Computed properties of LiZn2AlSe4 (I-4)

This crystal was modelled from LiHg2AlSe4 (I-4) by replacing Hg by Zn.

r2SCAN: meta-GGA DFT (our DFT code), gave the structure
HSE06: hybrid DFT (our DFT code), at the r2SCAN geometry
PBEsol: plane-wave DFT (our DFT code), relaxed for itself
PET-MAD-S 1.6: machine-learned potential, relaxed for itself

Computing times, on virtual CPUs of a shared AMD EPYC server
Method | k-points | One run
r2SCAN (our DFT code) | 6×6×6 | 66 s on 1 CPU
PBEsol (our DFT code) | 6×6×6 | 54 s on 1 CPU
r2SCAN+D3(BJ) (our DFT code) | 6×6×6 | 38 s on 1 CPU
OFR2 (VASP) | 6×6×6 | not given
DD-RSH-CAM (VASP) | 3×3×3 | not given
HSE06 (our DFT code) | 3×3×3 | 60 s on 1 CPU
PET-MAD-S 1.6 | n/a | under 1 s on 1 CPU
One run is the wall time to compute the 8-atom cell from scratch, at fixed geometry with those k-points, plus any analysis of its bands, orbitals and charges, which differs between methods. One run of DD-RSH-CAM (VASP) leaves out the run for its permittivity. Semilocal runs correct the energies, forces and stresses of HSE06 (our DFT code) for a coarse k-mesh, and a single run's time leaves them out.

The HSE06 k-mesh is coarse, which can put its gap about 0.05 eV off.

The crystal is tetragonal (I-4). Its primitive cell in extended XYZ format, in Å:
8
Lattice="2.3937 -6.5371 0 6.9615 0.0161 0 -4.6776 3.2605 3.9941" pbc="T T T"
Li 0 0 0
Al 1.197 -3.269 1.997
Se 2.356 -4.049 0.042
Se 5.894 -4.057 1.975
Se -0.063 2.451 3.952
Se 1.169 -0.865 2.019
Zn 4.678 -3.26 0
Zn 3.481 0.008 1.997

Li has 4 Se at 2.49 Å; Al has 4 Se at 2.40 Å; Zn has 4 Se at 2.45 to 2.47 Å.

Property | Method and value
Band gap (eV) | r2SCAN gives 2.58, HSE06 gives 3.06, PBEsol gives 1.95
Formation energy (eV/atom) | r2SCAN gives −1.045, PBEsol gives −0.852, PET-MAD-S 1.6 gives −1.060
Volume per atom (Å³) | r2SCAN gives 22.74, PBEsol gives 22.40, PET-MAD-S 1.6 gives 22.75
Mean static permittivity | r2SCAN gives 8.3, PBEsol gives 8.9
Bulk modulus (GPa) | PBEsol gives 53, PET-MAD-S 1.6 gives 50
Harmonic-mean electron mass (m_e) | r2SCAN gives 0.192, HSE06 gives 0.188, PBEsol gives 0.163
Harmonic-mean hole mass (m_e) | r2SCAN gives 0.45, HSE06 gives 0.43, PBEsol gives 0.42

In r2SCAN the gap is direct; the valence edge is mainly Se p; the conduction edge is mainly Zn s and Se s.

At 0 K, r2SCAN finds no imaginary vibration at the zone centre.